LiHg2InSe2S2 (P-4)

This crystal was built from LiHg2AlSe4 (I-4) by replacing Al by In, then making a 2 + 2 superlattice of Se and S (001) planes.

Structure relaxed by r2SCAN in the program VASP. Also run on that structure: the hybrid HSE06 (VASP). Relaxed separately: PBEsol (GPAW) and the machine-learned potential MACE-MPA-0.

Computing times, on virtual CPUs of a shared Intel Xeon server
Method | k-points | One run
r2SCAN (VASP) | 5×5×2 | not given
PBEsol (GPAW) | 5×5×2 | 1.8 min on 6 CPUs
rSCAN (VASP) | 5×5×2 | not given
TASK (VASP) | 5×5×2 | not given
HSE06 (VASP) | 3×3×1 | not given
MACE-MPA-0 | n/a | under 1 s on 1 CPU
One run is the wall time to compute the 16-atom cell from scratch, at fixed geometry with those k-points, plus any analysis of its bands, orbitals and charges, which differs between methods.

Spin-orbit coupling is left out of the properties listed below, though the crystal holds Hg. The formation energy's elemental references include the S8 molecule.

data_LiHg2InSe2S2
_symmetry_space_group_name_H-M 'P-4'
_symmetry_Int_Tables_number 81
_cell_length_a 5.914
_cell_length_b 5.914
_cell_length_c 11.886
_cell_angle_alpha 90
_cell_angle_beta 90
_cell_angle_gamma 90
loop_
_atom_site_label
_atom_site_fract_x
_atom_site_fract_y
_atom_site_fract_z
Li1 0 0 0
Li2 0.5 0.5 0.5
In1 0 0.5 0.2608
S1 0.2691 0.2508 0.6161
Se1 0.2338 0.2419 0.1288
Hg1 0.5 0.5 0
Hg2 0 0 0.5
Hg3 0.5 0 0.265

In has 2 S at 2.49 and 2 Se at 2.59 Å.

Property | r2SCAN | HSE06 | PBEsol | MACE-MPA-0
Band gap (eV) | 1.02 | 1.53 | 0.64 | n/a
Formation energy (eV/atom) | −0.653 | n/a | −0.556 | −0.541
Volume per atom (Å³) | 25.99 | n/a | 25.56 | 26.86
Bulk modulus (GPa) | n/a | n/a | n/a | 36
Harmonic-mean electron mass (m_e) | 0.139 | n/a | 0.099 | n/a
Harmonic-mean hole mass (m_e) | 0.34 | n/a | 0.26 | n/a

In r2SCAN the gap is direct in this ordered cell; the valence edge is mainly Se p and S p.

At 0 K, MACE-MPA-0 finds no imaginary vibration in a supercell of 64 atoms.